Relaxed structures: InGaSb2

Biaxial strain was applied to InGaSb2 in the (001) plane. Positive strain is tensile. The atoms and the rest of the lattice relaxed, so that the only stress is the imposed one.

InGaSb2 (P-4m2), relaxed in LDA (GPAW):
{"group": "P-4m2", "cell": {"a": 4.411, "c": 6.238}, "sites": [["Ga", "1b", 0.5, 0.5, 0], ["In", "1d", 0, 0, 0.5], ["Sb", "2g", 0, 0.5, 0.2334]]}

InGaSb2 (P-4m2), -1% biaxial strain in the (001) plane, relaxed in LDA (GPAW):
{"group": "P-4m2", "cell": {"a": 4.367, "c": 6.302}, "sites": [["Ga", "1b", 0.5, 0.5, 0], ["In", "1d", 0, 0, 0.5], ["Sb", "2g", 0, 0.5, 0.2334]]}

InGaSb2 (P-4m2), -0.5% biaxial strain in the (001) plane, relaxed in LDA (GPAW):
{"group": "P-4m2", "cell": {"a": 4.389, "c": 6.27}, "sites": [["Ga", "1b", 0.5, 0.5, 0], ["In", "1d", 0, 0, 0.5], ["Sb", "2g", 0, 0.5, 0.2334]]}

InGaSb2 (P-4m2), +0.5% biaxial strain in the (001) plane, relaxed in LDA (GPAW):
{"group": "P-4m2", "cell": {"a": 4.433, "c": 6.205}, "sites": [["Ga", "1b", 0.5, 0.5, 0], ["In", "1d", 0, 0, 0.5], ["Sb", "2g", 0, 0.5, 0.2334]]}

InGaSb2 (P-4m2), +1% biaxial strain in the (001) plane, relaxed in LDA (GPAW):
{"group": "P-4m2", "cell": {"a": 4.455, "c": 6.171}, "sites": [["Ga", "1b", 0.5, 0.5, 0], ["In", "1d", 0, 0, 0.5], ["Sb", "2g", 0, 0.5, 0.2334]]}

InGaSb2 (P-4m2), +1% biaxial strain in the (001) plane, other dimensions held, relaxed in LDA (GPAW):
{"group": "P-4m2", "cell": {"a": 4.455, "c": 6.237}, "sites": [["Ga", "1b", 0.5, 0.5, 0], ["In", "1d", 0, 0, 0.5], ["Sb", "2g", 0, 0.5, 0.2336]]}
